Relaxed structures: GeSb2Se2Te2

In GeSb2Se2Te2, one Ge atom in 4 was replaced by Al or Ga. All runs used one cell of 28 atoms, in which the atoms and the lattice relaxed.

Al substituting for Ge in GeSb2Se2Te2 (R3m), 1 in 4, relaxed in rev-vdW-DF2 (VASP):
{"group": "R3m", "cell": {"a": 8.317, "c": 39.63}, "sites": [["Al", "3a", 0, 0, 0.5734], ["Ge", "9b", 0, 0.5, 0.5719], ["Sb", "3a", 0, 0, 0.432], ["Sb", "3a", 0, 0, 0.9954], ["Sb", "9b", 0.1673, 0.3347, 0.7642], ["Sb", "9b", 0.1678, 0.3356, 0.3265], ["Se", "3a", 0, 0, 0.1358], ["Se", "3a", 0, 0, 0.2883], ["Se", "9b", 0.0168, 0.5084, 0.2867], ["Se", "9b", 0.1673, 0.3346, 0.4687], ["Te", "3a", 0, 0, 0.7117], ["Te", "3a", 0, 0, 0.868], ["Te", "9b", 0.0004, 0.5002, 0.7107], ["Te", "9b", 0.17, 0.34, 0.203]]}

Ga substituting for Ge in GeSb2Se2Te2 (R3m), 1 in 4, relaxed in rev-vdW-DF2 (VASP):
{"group": "R3m", "cell": {"a": 8.317, "c": 39.811}, "sites": [["Ga", "3a", 0, 0, 0.5685], ["Ge", "9b", 0.1667, 0.3334, 0.9052], ["Sb", "3a", 0, 0, 0.43], ["Sb", "3a", 0, 0, 0.9933], ["Sb", "9b", 0.1668, 0.3335, 0.7646], ["Sb", "9b", 0.1669, 0.3339, 0.3277], ["Se", "3a", 0, 0, 0.1363], ["Se", "3a", 0, 0, 0.2891], ["Se", "9b", 0.0053, 0.5026, 0.2884], ["Se", "9b", 0.167, 0.334, 0.4685], ["Te", "3a", 0, 0, 0.7121], ["Te", "3a", 0, 0, 0.8681], ["Te", "9b", 0.001, 0.5005, 0.7114], ["Te", "9b", 0.0041, 0.502, 0.8684]]}
